Relaxed structures: PtNiGe

Films of PtNiGe with (100) faces were cut to different thicknesses. Each has the bulk's composition, and bare surfaces. Indices refer to the conventional cell of the ordered crystal (Pmmn). The in-plane lattice was held at the bulk's, and all atoms relaxed.

The (100) surface of PtNiGe (Pmmn), 4.2 Å film, relaxed in r2SCAN:
9
Lattice="3.6559 0 0 0 8.0581 0 0 0 15.7965" pbc="T T F"
Ge 0 1.597 6.173
Pt 1.828 3.095 6.565
Ni 0 7.429 6.727
Ni 1.828 0.798 7.898
Pt 0 4.834 7.898
Ge 1.828 6.426 7.898
Ni 0 7.429 9.069
Pt 1.828 3.095 9.232
Ge 0 1.597 9.623

The (100) surface of PtNiGe (Pmmn), 5.6 Å film, relaxed in r2SCAN:
12
Lattice="3.6559 0 0 0 8.0581 0 0 0 17.1947" pbc="T T F"
Ge 0 1.702 6.349
Pt 1.828 3.193 6.631
Ni 0 7.54 6.788
Ge 1.828 6.418 7.544
Pt 0 4.882 7.838
Ni 1.828 0.818 7.895
Ni 0 7.24 9.3
Pt 1.828 3.176 9.357
Ge 0 1.64 9.651
Ni 1.828 0.518 10.406
Pt 0 4.865 10.563
Ge 1.828 6.356 10.846

The (100) surface of PtNiGe (Pmmn), 7.0 Å film, relaxed in r2SCAN:
15
Lattice="3.6559 0 0 0 8.0581 0 0 0 18.5929" pbc="T T F"
Ge 0 1.655 6.187
Pt 1.828 3.144 6.647
Ni 0 7.495 6.786
Ge 1.828 6.398 7.633
Ni 1.828 0.756 7.849
Pt 0 4.857 7.903
Ge 0 1.493 9.296
Pt 1.828 3.15 9.296
Ni 0 7.22 9.296
Ni 1.828 0.756 10.744
Pt 0 4.857 10.69
Ge 1.828 6.398 10.96
Ni 0 7.495 11.807
Pt 1.828 3.144 11.946
Ge 0 1.655 12.406
